Relaxed structures: Pt3Al

In Pt3Al, one Pt atom in 24 was replaced by Pd or Au. All runs used one cell of 32 atoms, in which the atoms and the lattice relaxed.

Pt3Al (Pm-3m), relaxed in r2SCAN+SOC:
{"group": "Pm-3m", "cell": {"a": 3.887}, "sites": [["Al", "1a", 0, 0, 0], ["Pt", "3c", 0, 0.5, 0.5]]}

Pd substituting for Pt in Pt3Al (Pm-3m), 1 in 24, relaxed in r2SCAN:
{"group": "P4/mmm", "cell": {"a": 7.781, "c": 7.767}, "sites": [["Al", "4j", 0.2501, 0.2501, 0], ["Al", "4k", 0.2499, 0.2499, 0.5], ["Pd", "1a", 0, 0, 0], ["Pt", "1b", 0, 0, 0.5], ["Pt", "1c", 0.5, 0.5, 0], ["Pt", "1d", 0.5, 0.5, 0.5], ["Pt", "2e", 0, 0.5, 0.5], ["Pt", "2f", 0, 0.5, 0], ["Pt", "8s", 0, 0.2496, 0.2497], ["Pt", "8t", 0.2499, 0.5, 0.2502]]}

Pd substituting for Pt in Pt3Al (Pm-3m), 1 in 24, relaxed in PBEsol:
{"group": "P4/mmm", "cell": {"a": 7.75, "c": 7.736}, "sites": [["Al", "4j", 0.2498, 0.2498, 0], ["Al", "4k", 0.25, 0.25, 0.5], ["Pd", "1a", 0, 0, 0], ["Pt", "1b", 0, 0, 0.5], ["Pt", "1c", 0.5, 0.5, 0], ["Pt", "1d", 0.5, 0.5, 0.5], ["Pt", "2e", 0, 0.5, 0.5], ["Pt", "2f", 0, 0.5, 0], ["Pt", "8s", 0, 0.2497, 0.2498], ["Pt", "8t", 0.2499, 0.5, 0.25]]}

Pd substituting for Pt in Pt3Al (Pm-3m), 1 in 24, relaxed in r2SCAN+SOC:
{"group": "P4/mmm", "cell": {"a": 7.777, "c": 7.762}, "sites": [["Al", "4j", 0.2501, 0.2501, 0], ["Al", "4k", 0.25, 0.25, 0.5], ["Pd", "1a", 0, 0, 0], ["Pt", "1b", 0, 0, 0.5], ["Pt", "1c", 0.5, 0.5, 0], ["Pt", "1d", 0.5, 0.5, 0.5], ["Pt", "2e", 0, 0.5, 0.5], ["Pt", "2f", 0, 0.5, 0], ["Pt", "8s", 0, 0.2496, 0.2498], ["Pt", "8t", 0.2499, 0.5, 0.2501]]}

Pd substituting for Pt in Pt3Al (Pm-3m), 1 in 24, relaxed in HSE06:
{"group": "P4/mmm", "cell": {"a": 7.76, "c": 7.747}, "sites": [["Al", "4j", 0.2499, 0.2499, 0], ["Al", "4k", 0.2499, 0.2499, 0.5], ["Pd", "1a", 0, 0, 0], ["Pt", "1b", 0, 0, 0.5], ["Pt", "1c", 0.5, 0.5, 0], ["Pt", "1d", 0.5, 0.5, 0.5], ["Pt", "2e", 0, 0.5, 0.5], ["Pt", "2f", 0, 0.5, 0], ["Pt", "8s", 0, 0.2497, 0.25], ["Pt", "8t", 0.2499, 0.5, 0.2501]]}

Au substituting for Pt in Pt3Al (Pm-3m), 1 in 24, relaxed in r2SCAN:
{"group": "P4/mmm", "cell": {"a": 7.801, "c": 7.772}, "sites": [["Al", "4j", 0.2553, 0.2553, 0], ["Al", "4k", 0.2499, 0.2499, 0.5], ["Au", "1a", 0, 0, 0], ["Pt", "1b", 0, 0, 0.5], ["Pt", "1c", 0.5, 0.5, 0], ["Pt", "1d", 0.5, 0.5, 0.5], ["Pt", "2e", 0, 0.5, 0.5], ["Pt", "2f", 0, 0.5, 0], ["Pt", "8s", 0, 0.2506, 0.2516], ["Pt", "8t", 0.2499, 0.5, 0.2505]]}

Au substituting for Pt in Pt3Al (Pm-3m), 1 in 24, relaxed in PBEsol:
{"group": "P4/mmm", "cell": {"a": 7.769, "c": 7.741}, "sites": [["Al", "4j", 0.2548, 0.2548, 0], ["Al", "4k", 0.25, 0.25, 0.5], ["Au", "1a", 0, 0, 0], ["Pt", "1b", 0, 0, 0.5], ["Pt", "1c", 0.5, 0.5, 0], ["Pt", "1d", 0.5, 0.5, 0.5], ["Pt", "2e", 0, 0.5, 0.5], ["Pt", "2f", 0, 0.5, 0], ["Pt", "8s", 0, 0.2506, 0.2515], ["Pt", "8t", 0.25, 0.5, 0.2504]]}

Au substituting for Pt in Pt3Al (Pm-3m), 1 in 24, relaxed in r2SCAN+SOC:
{"group": "P4/mmm", "cell": {"a": 7.795, "c": 7.766}, "sites": [["Al", "4j", 0.2551, 0.2551, 0], ["Al", "4k", 0.25, 0.25, 0.5], ["Au", "1a", 0, 0, 0], ["Pt", "1b", 0, 0, 0.5], ["Pt", "1c", 0.5, 0.5, 0], ["Pt", "1d", 0.5, 0.5, 0.5], ["Pt", "2e", 0, 0.5, 0.5], ["Pt", "2f", 0, 0.5, 0], ["Pt", "8s", 0, 0.2506, 0.2514], ["Pt", "8t", 0.25, 0.5, 0.2505]]}

Au substituting for Pt in Pt3Al (Pm-3m), 1 in 24, relaxed in HSE06:
{"group": "P4/mmm", "cell": {"a": 7.781, "c": 7.754}, "sites": [["Al", "4j", 0.2555, 0.2555, 0], ["Al", "4k", 0.2499, 0.2499, 0.5], ["Au", "1a", 0, 0, 0], ["Pt", "1b", 0, 0, 0.5], ["Pt", "1c", 0.5, 0.5, 0], ["Pt", "1d", 0.5, 0.5, 0.5], ["Pt", "2e", 0, 0.5, 0.5], ["Pt", "2f", 0, 0.5, 0], ["Pt", "8s", 0, 0.2505, 0.2517], ["Pt", "8t", 0.2498, 0.5, 0.2506]]}
